Relaxed structures: MgSe

One point defect at a time was put into MgSe: Mg vacancy; Se-on-Mg antisite; Se interstitial. The perfect cell has 32 atoms. Its lattice was held, and the atoms relaxed.

A neutral Mg vacancy in MgSe (F-43m), 32-atom cell, spin-polarized, relaxed in PBEsol (VASP):
{"group": "I-43m", "cell": {"a": 11.872}, "sites": [["Mg", "6b", 0, 0, 0.5], ["Mg", "24g", 0.0011, 0.2477, 0.2477], ["Se", "8c", 0.1215, 0.1215, 0.8785], ["Se", "24g", 0.124, 0.3739, 0.6261]]}

A neutral Se-on-Mg antisite in MgSe (F-43m), 32-atom cell, relaxed in PBEsol (VASP):
32
Lattice="5.936 -5.936 5.936 5.936 5.936 -5.936 5.936 5.936 5.936" pbc="T T T"
Se 7.397 4.466 -4.451
Mg 6.025 2.993 -2.977
Mg 8.871 5.838 -2.977
Se 4.47 4.393 -1.452
Se 7.47 7.393 -1.452
Se 7.394 1.455 -1.439
Se 10.408 4.47 -1.439
Se 11.341 0.522 -0.507
Mg 5.905 -0.009 0.025
Mg 8.882 2.982 -0.039
Mg 5.937 5.927 -0.006
Mg 11.873 5.958 0.025
Mg 3.013 2.972 0.106
Mg 8.891 8.85 0.106
Se 7.402 -1.484 1.5
Se 7.412 4.452 1.491
Se 13.347 4.461 1.5
Se 4.459 1.457 1.559
Se 10.284 1.579 1.594
Se 10.406 7.404 1.559
Mg 5.872 -2.954 2.97
Mg 8.891 -0.091 3.037
Mg 6.018 2.914 2.98
Mg 11.954 2.972 3.037
Mg 8.949 5.845 2.979
Mg 14.817 5.991 2.97
Se 7.506 -4.356 4.372
Se 16.219 4.358 4.372
Se 7.47 1.468 4.495
Se 10.395 4.393 4.495
Mg 8.871 2.993 6.049
Se 10.408 1.455 7.418

A neutral Se interstitial in MgSe (F-43m), 32-atom cell, relaxed in PBEsol (VASP):
{"group": "Fmm2", "cell": {"a": 16.789, "b": 16.789, "c": 11.872}, "sites": [["Mg", "8c", 0, 0.1207, 0.624], ["Mg", "8c", 0, 0.1462, 0.0949], ["Mg", "8d", 0.123, 0, 0.3811], ["Mg", "8d", 0.1278, 0, 0.8696], ["Mg", "16e", 0.1264, 0.2446, 0.3727], ["Mg", "16e", 0.2462, 0.1251, 0.1286], ["Se", "4a", 0, 0, 0.7527], ["Se", "8b", 0.25, 0.25, 0.2495], ["Se", "8c", 0, 0.0724, 0.2777], ["Se", "8c", 0, 0.2433, 0.7506], ["Se", "8d", 0.2445, 0, 0.2511], ["Se", "16e", 0.1285, 0.1252, 0.5086], ["Se", "16e", 0.1289, 0.127, 0.9901]]}
